Computed properties of AgAu2Cd2In3Te8 (P-4)

This crystal was built from Ag3Cd2In3Te8 (P-4) by replacing 66.7% of the Ag by Au in an ordered pattern.

How was it computed?
The DFT code relaxed the cell in PBE, with the DFT code's soft PAW datasets, plane waves to 420 eV, Gaussian smearing of 0.02 eV. A copy was also relaxed with the machine-learned potential PET-MAD-S 1.6.

Computing times, on virtual CPUs of a shared Intel Xeon (Granite Rapids) server
Method | k-points | One run
PBE | 4×4×2 | 5.1 min on 1 CPU
PET-MAD-S 1.6 | n/a | under 1 s on 1 CPU
One run is the wall time to compute the 16-atom cell from scratch, at fixed geometry with those k-points, plus any analysis of its bands, orbitals and charges, which differs between methods.

Where are the atoms?
data_AgAu2Cd2In3Te8
_symmetry_space_group_name_H-M 'P-4'
_symmetry_Int_Tables_number 81
_cell_length_a 6.557
_cell_length_b 6.557
_cell_length_c 13.049
_cell_angle_alpha 90
_cell_angle_beta 90
_cell_angle_gamma 90
loop_
_atom_site_label
_atom_site_fract_x
_atom_site_fract_y
_atom_site_fract_z
Au1 0.5 0 0.2471
Ag1 0 0 0
Cd1 0.5 0.5 0.5
Cd2 0 0 0.5
In1 0 0.5 0.2486
In2 0.5 0.5 0
Te1 0.2554 0.243 0.3708
Te2 0.7485 0.2398 0.1251

Cd has 4 Te at 2.86 to 2.87 Å; In has 4 Te at 2.86 to 2.87 Å; Ag has 4 Te at 2.80 Å.

What is known of its stability?
At 0 K, PBE finds no imaginary vibration at the zone centre, though PET-MAD-S 1.6 finds a vibration that is very soft or unstable.

What does the calculation predict?
Method | Formation energy (eV/atom) | Volume per atom (Å³) | Bulk modulus (GPa)
PBE | −0.300 | 35.07 | 39
PET-MAD-S 1.6 | −0.385 | 33.95 | n/a

It has no band gap in PBE. The hybrid B3LYP+D3(BJ)-ATM in a DFT program has no result, as its electronic state failed the program's own checks.